Crystal record: Be4Zn4S7Se (P3m1)

Be4Zn4S7Se was derived from Cd4Zn4S7Se (P3m1; itself made from ZnS by substitution) by replacing Cd by Be.

Structure relaxed by PBE in a DFT program. Relaxed separately: the machine-learned potential PET-OMat-S.

Computing times, on virtual CPUs of a shared Intel Xeon (Granite Rapids) server
Method | k-points | One run
PBE | 8×8×1 | 63 s on 1 CPU
PET-OMat-S | n/a | under 1 s on 1 CPU
One run is the wall time to compute the 16-atom cell from scratch, at fixed geometry with those k-points, plus any analysis of its bands, orbitals and charges, which differs between methods.

The formation energy's elemental references include the S8 molecule.

data_Be4Zn4S7Se
_symmetry_space_group_name_H-M 'P3m1'
_symmetry_Int_Tables_number 156
_cell_length_a 3.666
_cell_length_b 3.666
_cell_length_c 24.324
_cell_angle_alpha 90
_cell_angle_beta 90
_cell_angle_gamma 120
loop_
_atom_site_label
_atom_site_fract_x
_atom_site_fract_y
_atom_site_fract_z
S1 0 0 0.1025
S2 0.3333 0.6667 0.2156
S3 0 0 0.3488
S4 0.3333 0.6667 0.4827
S5 0 0 0.5965
S6 0.3333 0.6667 0.7106
S7 0 0 0.824
Zn1 0 0 0.0068
Zn2 0 0 0.253
Zn3 0.3333 0.6667 0.3864
Zn4 0.3333 0.6667 0.8613
Se1 0.3333 0.6667 0.9618
Be1 0.3333 0.6667 0.1291
Be2 0 0 0.5096
Be3 0.3333 0.6667 0.6238
Be4 0 0 0.7375

Band gap (eV): PBE gives 1.98
Formation energy (eV/atom): PBE gives −0.853, PET-OMat-S gives −0.857
Volume per atom (Å³): PBE gives 17.69, PET-OMat-S gives 17.72
Bulk modulus (GPa): PET-OMat-S gives 75
Harmonic-mean electron mass (m_e): PBE gives 0.285
Harmonic-mean hole mass (m_e): PBE gives 0.43

In PBE the gap is direct; the valence edge is mainly Se p; the conduction edge is mainly Zn s and S s.

At 0 K, PET-OMat-S finds no imaginary vibration in a supercell of 64 atoms.